Crystal record: B3Al3P5As (Pmm2)

This crystal was built from Ga3Al3P5As (Pmm2; itself made from GaAlP2 by substitution) by replacing Ga by B.

We optimised the atoms and lattice with plane-wave PBE in VASP, keeping the symmetry. We then ran r2SCAN (VASP) on the result. For comparison we relaxed it with the machine-learned potential MACE-MPA-0.

Computing times, on virtual CPUs of a shared server
Method | k-points | One run
PBE (VASP) | 8×3×6 | 3.2 min on 1 CPU
r2SCAN (VASP) | 8×3×6 | 4.7 min on 2 CPUs
MACE-MPA-0 | n/a | under 1 s on 1 CPU
One run is the wall time to compute the 12-atom cell from scratch, at fixed geometry with those k-points, plus any analysis of its bands, orbitals and charges, which differs between methods.

The formation energy's elemental references include orthorhombic P.

Property | PBE | MACE-MPA-0 | r2SCAN
Band gap (eV) | 0.65 | n/a | 0.92
Formation energy (eV/atom) | −0.221 | −0.210 | n/a
Volume per atom (Å³) | 16.41 | 16.19 | n/a
Bulk modulus (GPa) | n/a | 79 | n/a
Harmonic-mean hole mass (m_e) | 0.31 | n/a | 0.31

In PBE the gap is direct; the valence edge is mainly P p and As p; the conduction edge is mainly B p and P s.

At 0 K, MACE-MPA-0 finds no imaginary vibration in a supercell of 48 atoms.

Orthorhombic, Pmm2 (No. 25), with a = 3.537 Å, b = 10.555 Å, c = 5.274 Å
Al 2h (1/2, 0.1733, 0.495), 1d (1/2, 1/2, 0.498)
P 2g (0, 0.1693, 0.209), 1b (0, 1/2, 0.208), 2h (1/2, 0.3355, 0.792)
B 1a (0, 0, 0.014), 2g (0, 0.3343, 0.998)
As 1c (1/2, 0, 0.790)